Relaxed structures: ScPt2Zn

One point defect at a time was put into ScPt2Zn: Sc-on-Pt antisite; Sc interstitial. The perfect cell has 32 atoms. Its lattice was held, and the atoms relaxed.

A neutral Sc-on-Pt antisite in ScPt2Zn (P63/mmc), 32-atom cell, relaxed in r2SCAN:
{"group": "P3m1", "cell": {"a": 8.539, "c": 8.594}, "sites": [["Pt", "1a", 0, 0, 0.8794], ["Pt", "1b", "1/3", "2/3", 0.0839], ["Pt", "1b", "1/3", "2/3", 0.3986], ["Pt", "3d", 0.0016, 0.5008, 0.9153], ["Pt", "3d", 0.3205, 0.1603, 0.4258], ["Pt", "3d", 0.3328, 0.1664, 0.097], ["Pt", "3d", 0.5003, 0.0005, 0.5898], ["Sc", "1a", 0, 0, 0.2277], ["Sc", "1a", 0, 0, 0.5782], ["Sc", "1b", "1/3", "2/3", 0.7458], ["Sc", "3d", 0.3619, 0.1809, 0.7645], ["Sc", "3d", 0.5002, 0.0005, 0.2503], ["Zn", "1c", "2/3", "1/3", 0.0124], ["Zn", "1c", "2/3", "1/3", 0.501], ["Zn", "3d", 0.1639, 0.3278, 0.9955], ["Zn", "3d", 0.1745, 0.3491, 0.4861]]}

A neutral Sc-on-Pt antisite in ScPt2Zn (P63/mmc), 32-atom cell, relaxed in PBEsol:
{"group": "P3m1", "cell": {"a": 8.515, "c": 8.494}, "sites": [["Pt", "1a", 0, 0, 0.8834], ["Pt", "1b", "1/3", "2/3", 0.0839], ["Pt", "1b", "1/3", "2/3", 0.4009], ["Pt", "3d", 0.0014, 0.5007, 0.916], ["Pt", "3d", 0.3214, 0.1607, 0.4254], ["Pt", "3d", 0.3323, 0.1662, 0.0958], ["Pt", "3d", 0.5003, 0.0005, 0.5891], ["Sc", "1a", 0, 0, 0.2284], ["Sc", "1a", 0, 0, 0.58], ["Sc", "1b", "1/3", "2/3", 0.746], ["Sc", "3d", 0.3627, 0.1813, 0.7638], ["Sc", "3d", 0.5001, 0.0003, 0.2506], ["Zn", "1c", "2/3", "1/3", 0.0131], ["Zn", "1c", "2/3", "1/3", 0.4987], ["Zn", "3d", 0.1642, 0.3285, 0.995], ["Zn", "3d", 0.1737, 0.3474, 0.4862]]}

A neutral Sc interstitial in ScPt2Zn (P63/mmc), 32-atom cell, relaxed in r2SCAN:
{"group": "P3m1", "cell": {"a": 8.539, "c": 8.594}, "sites": [["Pt", "1b", "1/3", "2/3", 0.5917], ["Pt", "1b", "1/3", "2/3", 0.9268], ["Pt", "1c", "2/3", "1/3", 0.0899], ["Pt", "1c", "2/3", "1/3", 0.4271], ["Pt", "3d", 0.169, 0.3381, 0.4181], ["Pt", "3d", 0.1709, 0.3418, 0.1034], ["Pt", "3d", 0.3224, 0.1612, 0.598], ["Pt", "3d", 0.3265, 0.1632, 0.915], ["Sc", "1a", 0, 0, 0.0492], ["Sc", "1b", "1/3", "2/3", 0.2652], ["Sc", "1c", "2/3", "1/3", 0.7527], ["Sc", "3d", 0.1803, 0.3606, 0.7618], ["Sc", "3d", 0.3531, 0.1765, 0.2621], ["Zn", "1a", 0, 0, 0.4314], ["Zn", "1a", 0, 0, 0.7298], ["Zn", "3d", 0.5015, 0.0029, 0.5132], ["Zn", "3d", 0.502, 0.0039, 0.0072]]}

A neutral Sc interstitial in ScPt2Zn (P63/mmc), 32-atom cell, relaxed in PBEsol:
{"group": "P3m1", "cell": {"a": 8.515, "c": 8.494}, "sites": [["Pt", "1b", "1/3", "2/3", 0.5918], ["Pt", "1b", "1/3", "2/3", 0.927], ["Pt", "1c", "2/3", "1/3", 0.0898], ["Pt", "1c", "2/3", "1/3", 0.427], ["Pt", "3d", 0.1691, 0.3381, 0.4194], ["Pt", "3d", 0.1708, 0.3416, 0.1028], ["Pt", "3d", 0.3222, 0.1611, 0.5972], ["Pt", "3d", 0.3261, 0.163, 0.916], ["Sc", "1a", 0, 0, 0.0506], ["Sc", "1b", "1/3", "2/3", 0.265], ["Sc", "1c", "2/3", "1/3", 0.7533], ["Sc", "3d", 0.18, 0.36, 0.7619], ["Sc", "3d", 0.3528, 0.1764, 0.2619], ["Zn", "1a", 0, 0, 0.4264], ["Zn", "1a", 0, 0, 0.7292], ["Zn", "3d", 0.5015, 0.003, 0.514], ["Zn", "3d", 0.5019, 0.0037, 0.0067]]}
